Monoclinic V2Re2Mo3 from first principles

This crystal was built from V2W2Mo3 (C2/m) by replacing W by Re.

The geometry is from r2SCAN (VASP, 500 eV cutoff) under symmetry constraints. Single-point runs followed with the hybrid HSE06 (VASP) and PBEsol+SOC (GPAW). Values from PBEsol (VASP) follow a separate relaxation.

Computing times, on virtual CPUs of a shared Intel Xeon server
Method | k-points | One run
r2SCAN (VASP) | 10×10×8 | not given
r2SCAN (GPAW) | 10×10×8 | 8.3 min on 8 CPUs
PBEsol (VASP) | 10×10×8 | not given
PBEsol+SOC (GPAW) | 10×10×8 | 4.2 min on 8 CPUs
LAK (VASP) | 10×10×8 | not given
SCAN+rVV10 (VASP) | 10×10×8 | not given
HSE06 (VASP) | 8×8×6 | not given
One run is the wall time to compute the 7-atom cell from scratch, at fixed geometry with those k-points, plus any analysis of its bands, orbitals and charges, which differs between methods. HSE06 (VASP) takes its exact exchange from every second k-point along each axis.

HSE06 tends to make a metal's bands too wide and its moments too large, so a GGA is often nearer to measurement. The density of states is a broadened average over interpolated bands, and can be 20% or more from the value at the Fermi level itself.

The crystal is monoclinic (C2/m). Its primitive cell in JSON:
{"lattice_angstrom": [[2.194, 4.6122, 0.0045], [-2.194, 4.6122, 0.0045], [0.0, -0.4974, 5.0893]], "species": ["V", "V", "Mo", "Mo", "Mo", "Re", "Re"], "fractional": [[0.2853, 0.2853, 0.1408], [0.7147, 0.7147, 0.8592], [0.0, 0.0, 0.0], [0.145, 0.145, 0.5741], [0.855, 0.855, 0.4259], [0.4282, 0.4282, 0.717], [0.5718, 0.5718, 0.283]]}

Method | Formation energy (eV/atom) | Volume per atom (Å³) | Density of states at E_F (states/eV per atom)
r2SCAN | −0.178 | 14.72 | 0.57
HSE06 | n/a | n/a | 0.40
PBEsol | −0.139 | 14.44 | 0.63
PBEsol+SOC | n/a | n/a | 0.65

It has no band gap in r2SCAN, and the states at the Fermi level are mainly V d, Mo d and Re d. It has none in HSE06 either.

At 0 K, the machine-learned potential PET-MAD-S 1.6 finds no imaginary vibration in a supercell of 56 atoms.